Relaxed structures: AlBN2

Biaxial strain was applied to AlBN2 in the (0001) plane. Positive strain is tensile. The atoms and the rest of the lattice relaxed, so that the only stress is the imposed one.

AlBN2 (P3m1), -0.75% biaxial strain in the (0001) plane, relaxed in PBEsol (VASP):
{"group": "P3m1", "cell": {"a": 2.83, "c": 4.678}, "sites": [["Al", "1b", "1/3", "2/3", 0.4994], ["B", "1a", 0, 0, 0.0163], ["N", "1a", 0, 0, 0.3409], ["N", "1b", "1/3", "2/3", 0.9034]]}

AlBN2 (P3m1), -0.75% biaxial strain in the (0001) plane, relaxed in LDA (ABINIT):
{"group": "P3m1", "cell": {"a": 2.803, "c": 4.635}, "sites": [["Al", "1b", "1/3", "2/3", 0.4993], ["B", "1a", 0, 0, 0.016], ["N", "1a", 0, 0, 0.3417], ["N", "1b", "1/3", "2/3", 0.903]]}

AlBN2 (P3m1), +0.75% biaxial strain in the (0001) plane, relaxed in PBEsol (VASP):
{"group": "P3m1", "cell": {"a": 2.872, "c": 4.653}, "sites": [["Al", "1b", "1/3", "2/3", 0.497], ["B", "1a", 0, 0, 0.0167], ["N", "1a", 0, 0, 0.3428], ["N", "1b", "1/3", "2/3", 0.9035]]}

AlBN2 (P3m1), +0.75% biaxial strain in the (0001) plane, relaxed in LDA (ABINIT):
{"group": "P3m1", "cell": {"a": 2.845, "c": 4.611}, "sites": [["Al", "1b", "1/3", "2/3", 0.497], ["B", "1a", 0, 0, 0.0163], ["N", "1a", 0, 0, 0.3436], ["N", "1b", "1/3", "2/3", 0.9031]]}

AlBN2 (P3m1), +1.5% biaxial strain in the (0001) plane, relaxed in PBEsol (VASP):
{"group": "P3m1", "cell": {"a": 2.894, "c": 4.64}, "sites": [["Al", "1b", "1/3", "2/3", 0.4958], ["B", "1a", 0, 0, 0.0169], ["N", "1a", 0, 0, 0.3438], ["N", "1b", "1/3", "2/3", 0.9035]]}

AlBN2 (P3m1), +1.5% biaxial strain in the (0001) plane, relaxed in LDA (ABINIT):
{"group": "P3m1", "cell": {"a": 2.866, "c": 4.599}, "sites": [["Al", "1b", "1/3", "2/3", 0.4958], ["B", "1a", 0, 0, 0.0166], ["N", "1a", 0, 0, 0.3445], ["N", "1b", "1/3", "2/3", 0.9032]]}

AlBN2 (P3m1), +1.5% biaxial strain in the (0001) plane, relaxed in r2SCAN (VASP):
{"group": "P3m1", "cell": {"a": 2.901, "c": 4.624}, "sites": [["Al", "1b", "1/3", "2/3", 0.4944], ["B", "1a", 0, 0, 0.0179], ["N", "1a", 0, 0, 0.3457], ["N", "1b", "1/3", "2/3", 0.9019]]}

AlBN2 (P3m1), +1.5% biaxial strain in the (0001) plane, other dimensions held, relaxed in PBEsol (VASP):
{"group": "P3m1", "cell": {"a": 2.894, "c": 4.665}, "sites": [["Al", "1b", "1/3", "2/3", 0.4962], ["B", "1a", 0, 0, 0.0172], ["N", "1a", 0, 0, 0.3432], ["N", "1b", "1/3", "2/3", 0.9034]]}

AlBN2 (P3m1), +1.5% biaxial strain in the (0001) plane, other dimensions held, relaxed in LDA (ABINIT):
{"group": "P3m1", "cell": {"a": 2.866, "c": 4.623}, "sites": [["Al", "1b", "1/3", "2/3", 0.4961], ["B", "1a", 0, 0, 0.0168], ["N", "1a", 0, 0, 0.344], ["N", "1b", "1/3", "2/3", 0.903]]}
